Crystal record: Ca2SbF (R-3m)

Ca2SbF was modelled from Zn2PF (R-3m; itself made from MgS by substitution) by replacing Zn by Hg, then replacing Hg by Ca, then replacing P by Sb.

How was it computed?
Structure relaxed by PBE in the program Quantum ESPRESSO. Also run on that structure: the hybrid HSE06@PBE (GPAW) and GLLB-SC (GPAW). Relaxed separately: the machine-learned potential PET-MAD-S 1.6.

Computing times, on virtual CPUs of a shared server
Method | k-points | One run
PBE (Quantum ESPRESSO) | 9×9×9 | not given
GLLB-SC (GPAW) | 9×9×9 | 7 min on 2 CPUs
HSE06@PBE (GPAW) | 5×5×5 | 3.2 min on 4 CPUs
PET-MAD-S 1.6 | n/a | under 1 s on 1 CPU
One run is the wall time to compute the 4-atom cell from scratch, at fixed geometry with those k-points, plus any analysis of its bands, orbitals and charges, which differs between methods.

A machine-learned potential finds that this structure, once disturbed, distorts and gains at least 303 meV per atom.

What does the calculation predict?
Band gap (eV): PBE gives 0.92, HSE06@PBE gives 1.43, GLLB-SC gives 2.36
Formation energy (eV/atom): PBE gives −1.747, PET-MAD-S 1.6 gives −1.966
Volume per atom (Å³): PBE gives 25.25, PET-MAD-S 1.6 gives 24.86
Harmonic-mean electron mass (m_e): PBE gives 0.320, GLLB-SC gives 0.488

In PBE the gap is direct; the valence edge is mainly Sb p and Ca d; the conduction edge is mainly Ca s and Sb s.

What is known of its stability?
At 0 K, PET-MAD-S 1.6 finds it unstable against strain.

Where are the atoms?
The crystal is trigonal (R-3m). Its primitive cell in extended XYZ format, in Å:
4
Lattice="-4.5031 0 0 2.2516 -3.8998 0 2.2516 1.2999 5.7522" pbc="T T T"
F 0 0 0
Sb 2.252 -1.3 2.876
Ca 0 0 4.458
Ca 0 -2.6 1.294

Ca has 3 F at 2.90 and 3 Sb at 3.04 Å.